Relaxed structures: Ti5Nb

In Ti5Nb, every Nb atom was replaced by V, Zr, Mo or Ta. Each began in the structure of Ti5Nb, and the atoms and the lattice relaxed within its symmetry.

Ti5V (Amm2), relaxed in r2SCAN (VASP):
{"group": "Amm2", "cell": {"a": 4.377, "b": 3.191, "c": 14.263}, "sites": [["Ti", "2a", 0, 0, 0.3396], ["Ti", "2a", 0, 0, 0.6694], ["Ti", "2a", 0, 0, 0.9971], ["Ti", "2b", 0.5, 0, 0.1258], ["Ti", "2b", 0.5, 0, 0.804], ["V", "2b", 0.5, 0, 0.464]]}

Ti5V (Amm2), relaxed in PBEsol (GPAW):
{"group": "Amm2", "cell": {"a": 4.311, "b": 3.184, "c": 13.991}, "sites": [["Ti", "2a", 0, 0, 0.3382], ["Ti", "2a", 0, 0, 0.6685], ["Ti", "2a", 0, 0, 0.9964], ["Ti", "2b", 0.5, 0, 0.1268], ["Ti", "2b", 0.5, 0, 0.8051], ["V", "2b", 0.5, 0, 0.4648]]}

Ti5Zr (Amm2), relaxed in r2SCAN (VASP):
{"group": "Amm2", "cell": {"a": 4.72, "b": 3.003, "c": 15.574}, "sites": [["Ti", "2a", 0, 0, 0.0156], ["Ti", "2a", 0, 0, 0.3402], ["Ti", "2a", 0, 0, 0.6768], ["Ti", "2b", 0.5, 0, 0.1265], ["Ti", "2b", 0.5, 0, 0.7841], ["Zr", "2b", 0.5, 0, 0.4568]]}

Ti5Zr (Amm2), relaxed in PBEsol (GPAW):
{"group": "Amm2", "cell": {"a": 4.667, "b": 2.962, "c": 15.338}, "sites": [["Ti", "2a", 0, 0, 0.0153], ["Ti", "2a", 0, 0, 0.3401], ["Ti", "2a", 0, 0, 0.6769], ["Ti", "2b", 0.5, 0, 0.1267], ["Ti", "2b", 0.5, 0, 0.7842], ["Zr", "2b", 0.5, 0, 0.4568]]}

Ti5Mo (Amm2), unstable to distortion according to a learned potential, relaxed in r2SCAN (VASP):
{"group": "Amm2", "cell": {"a": 4.507, "b": 3.225, "c": 13.893}, "sites": [["Mo", "2b", 0.5, 0, 0.4713], ["Ti", "2a", 0, 0, 0.3321], ["Ti", "2a", 0, 0, 0.665], ["Ti", "2a", 0, 0, 0.9924], ["Ti", "2b", 0.5, 0, 0.1277], ["Ti", "2b", 0.5, 0, 0.8114]]}

Ti5Mo (Amm2), unstable to distortion according to a learned potential, relaxed in PBEsol (GPAW):
{"group": "Amm2", "cell": {"a": 4.45, "b": 3.193, "c": 13.687}, "sites": [["Mo", "2b", 0.5, 0, 0.4725], ["Ti", "2a", 0, 0, 0.3305], ["Ti", "2a", 0, 0, 0.6636], ["Ti", "2a", 0, 0, 0.9917], ["Ti", "2b", 0.5, 0, 0.1294], ["Ti", "2b", 0.5, 0, 0.8122]]}

Ti5Ta (Amm2), relaxed in PBEsol (GPAW):
{"group": "Amm2", "cell": {"a": 4.615, "b": 2.995, "c": 14.664}, "sites": [["Ta", "2b", 0.5, 0, 0.464], ["Ti", "2a", 0, 0, 0.003], ["Ti", "2a", 0, 0, 0.3376], ["Ti", "2a", 0, 0, 0.671], ["Ti", "2b", 0.5, 0, 0.1289], ["Ti", "2b", 0.5, 0, 0.7955]]}

Ti5Zr (Amm2), held on the lattice of Ti5Nb, relaxed in r2SCAN (VASP):
{"group": "Amm2", "cell": {"a": 4.439, "b": 3.253, "c": 14.499}, "sites": [["Ti", "2a", 0, 0, 0.0074], ["Ti", "2a", 0, 0, 0.3315], ["Ti", "2a", 0, 0, 0.6689], ["Ti", "2b", 0.5, 0, 0.135], ["Ti", "2b", 0.5, 0, 0.7919], ["Zr", "2b", 0.5, 0, 0.4651]]}

Ti5Zr (Amm2), held on the lattice of Ti5Nb, relaxed in PBEsol (GPAW):
{"group": "Amm2", "cell": {"a": 4.364, "b": 3.263, "c": 14.131}, "sites": [["Ti", "2a", 0, 0, 0.3329], ["Ti", "2a", 0, 0, 0.6706], ["Ti", "2a", 0, 0, 0.9945], ["Ti", "2b", 0.5, 0, 0.2062], ["Ti", "2b", 0.5, 0, 0.8626], ["Zr", "2b", 0.5, 0, 0.5334]]}
